Relaxed structures: In6GaP3As4

In In6GaP3As4, every In atom was replaced by Al or Sb. Each began in the structure of In6GaP3As4, and the atoms and the lattice relaxed within its symmetry.

In6GaP3As4 (R3m), relaxed in SCAN+rVV10 (VASP):
{"group": "R3m", "cell": {"a": 4.193, "c": 71.974}, "sites": [["As", "3a", 0, 0, 0.003], ["As", "3a", 0, 0, 0.2867], ["As", "3a", 0, 0, 0.4276], ["As", "3a", 0, 0, 0.5706], ["Ga", "3a", 0, 0, 0.6801], ["In", "3a", 0, 0, 0.1073], ["In", "3a", 0, 0, 0.2503], ["In", "3a", 0, 0, 0.3912], ["In", "3a", 0, 0, 0.5342], ["In", "3a", 0, 0, 0.8207], ["In", "3a", 0, 0, 0.9664], ["P", "3a", 0, 0, 0.1427], ["P", "3a", 0, 0, 0.713], ["P", "3a", 0, 0, 0.856]]}

Al6GaP3As4 (R3m), relaxed in PBEsol (our DFT code):
{"group": "R3m", "cell": {"a": 3.948, "c": 67.7}, "sites": [["Al", "3a", 0, 0, 0.1083], ["Al", "3a", 0, 0, 0.2493], ["Al", "3a", 0, 0, 0.3927], ["Al", "3a", 0, 0, 0.5338], ["Al", "3a", 0, 0, 0.821], ["Al", "3a", 0, 0, 0.9647], ["As", "3a", 0, 0, 0.001], ["As", "3a", 0, 0, 0.2855], ["As", "3a", 0, 0, 0.429], ["As", "3a", 0, 0, 0.57], ["Ga", "3a", 0, 0, 0.6802], ["P", "3a", 0, 0, 0.1433], ["P", "3a", 0, 0, 0.7151], ["P", "3a", 0, 0, 0.8561]]}

Al6GaP3As4 (R3m), relaxed in SCAN+rVV10 (VASP):
{"group": "R3m", "cell": {"a": 3.941, "c": 67.594}, "sites": [["Al", "3a", 0, 0, 0.0352], ["Al", "3a", 0, 0, 0.1791], ["Al", "3a", 0, 0, 0.4662], ["Al", "3a", 0, 0, 0.6073], ["Al", "3a", 0, 0, 0.7506], ["Al", "3a", 0, 0, 0.8919], ["As", "3a", 0, 0, 0.4298], ["As", "3a", 0, 0, 0.5711], ["As", "3a", 0, 0, 0.7143], ["As", "3a", 0, 0, 0.999], ["Ga", "3a", 0, 0, 0.3197], ["P", "3a", 0, 0, 0.1441], ["P", "3a", 0, 0, 0.2848], ["P", "3a", 0, 0, 0.8569]]}

Al6GaP3As4 (R3m), relaxed in HSE06 (our DFT code):
{"group": "R3m", "cell": {"a": 3.954, "c": 67.828}, "sites": [["Al", "3a", 0, 0, 0.1083], ["Al", "3a", 0, 0, 0.2492], ["Al", "3a", 0, 0, 0.3928], ["Al", "3a", 0, 0, 0.5338], ["Al", "3a", 0, 0, 0.821], ["Al", "3a", 0, 0, 0.9647], ["As", "3a", 0, 0, 0.0009], ["As", "3a", 0, 0, 0.2855], ["As", "3a", 0, 0, 0.4291], ["As", "3a", 0, 0, 0.57], ["Ga", "3a", 0, 0, 0.6802], ["P", "3a", 0, 0, 0.1433], ["P", "3a", 0, 0, 0.7152], ["P", "3a", 0, 0, 0.8561]]}

Sb6GaP3As4 (R3m), held on the lattice of In6GaP3As4, relaxed in r2SCAN (our DFT code):
{"group": "R3m", "cell": {"a": 4.214, "c": 72.335}, "sites": [["As", "3a", 0, 0, 0.017], ["As", "3a", 0, 0, 0.2905], ["As", "3a", 0, 0, 0.4254], ["As", "3a", 0, 0, 0.5684], ["Ga", "3a", 0, 0, 0.6717], ["P", "3a", 0, 0, 0.1572], ["P", "3a", 0, 0, 0.7075], ["P", "3a", 0, 0, 0.8484], ["Sb", "3a", 0, 0, 0.1099], ["Sb", "3a", 0, 0, 0.2528], ["Sb", "3a", 0, 0, 0.3876], ["Sb", "3a", 0, 0, 0.5299], ["Sb", "3a", 0, 0, 0.8082], ["Sb", "3a", 0, 0, 0.9754]]}

Sb6GaP3As4 (R3m), held on the lattice of In6GaP3As4, relaxed in PBEsol (our DFT code):
{"group": "R3m", "cell": {"a": 4.198, "c": 72.048}, "sites": [["As", "3a", 0, 0, 0.4316], ["As", "3a", 0, 0, 0.5746], ["As", "3a", 0, 0, 0.7092], ["As", "3a", 0, 0, 0.9814], ["Ga", "3a", 0, 0, 0.3298], ["P", "3a", 0, 0, 0.1522], ["P", "3a", 0, 0, 0.2935], ["P", "3a", 0, 0, 0.842], ["Sb", "3a", 0, 0, 0.0239], ["Sb", "3a", 0, 0, 0.1919], ["Sb", "3a", 0, 0, 0.4703], ["Sb", "3a", 0, 0, 0.6125], ["Sb", "3a", 0, 0, 0.7471], ["Sb", "3a", 0, 0, 0.8898]]}
